Relaxed structures: CaBi2NbO6

In CaBi2NbO6, every Nb atom was replaced by Ti, Ge or Zr. Each began in the structure of CaBi2NbO6, and the atoms and the lattice relaxed within its symmetry.

CaBi2TiO6 (R3), relaxed in PBEsol (VASP):
{"group": "R3", "cell": {"a": 5.766, "c": 14.424}, "sites": [["Bi", "3a", 0, 0, 0.2815], ["Bi", "3a", 0, 0, 0.7763], ["Ca", "3a", 0, 0, 0.9997], ["O", "9b", 0.0081, 0.4205, 0.2218], ["O", "9b", 0.0842, 0.6941, 0.0622], ["Ti", "3a", 0, 0, 0.4962]]}

CaBi2GeO6 (R3), relaxed in PBEsol (VASP):
{"group": "R3", "cell": {"a": 5.713, "c": 14.259}, "sites": [["Bi", "3a", 0, 0, 0.2241], ["Bi", "3a", 0, 0, 0.7236], ["Ca", "3a", 0, 0, 0.0014], ["Ge", "3a", 0, 0, 0.5101], ["O", "9b", 0.0435, 0.7652, 0.6005], ["O", "9b", 0.0942, 0.3458, 0.1112]]}

CaBi2ZrO6 (R3), relaxed in PBEsol (VASP):
{"group": "R3", "cell": {"a": 5.883, "c": 14.803}, "sites": [["Bi", "3a", 0, 0, 0.2194], ["Bi", "3a", 0, 0, 0.7171], ["Ca", "3a", 0, 0, 0.9997], ["O", "9b", 0.0116, 0.4068, 0.7779], ["O", "9b", 0.0207, 0.7431, 0.6068], ["Zr", "3a", 0, 0, 0.5038]]}

CaBi2GeO6 (R3), held on the lattice of CaBi2NbO6, relaxed in r2SCAN (VASP):
{"group": "R3", "cell": {"a": 6.023, "c": 13.767}, "sites": [["Bi", "3a", 0, 0, 0.2776], ["Bi", "3a", 0, 0, 0.7777], ["Ca", "3a", 0, 0, 0.0055], ["Ge", "3a", 0, 0, 0.4915], ["O", "9b", 0.0139, 0.4357, 0.2216], ["O", "9b", 0.1051, 0.7057, 0.0628]]}

CaBi2GeO6 (R3), held on the lattice of CaBi2NbO6, relaxed in PBEsol (VASP):
{"group": "R3", "cell": {"a": 5.987, "c": 13.634}, "sites": [["Bi", "3a", 0, 0, 0.2747], ["Bi", "3a", 0, 0, 0.7737], ["Ca", "3a", 0, 0, 0.0044], ["Ge", "3a", 0, 0, 0.4924], ["O", "9b", 0.0151, 0.4286, 0.2236], ["O", "9b", 0.0985, 0.7, 0.0632]]}
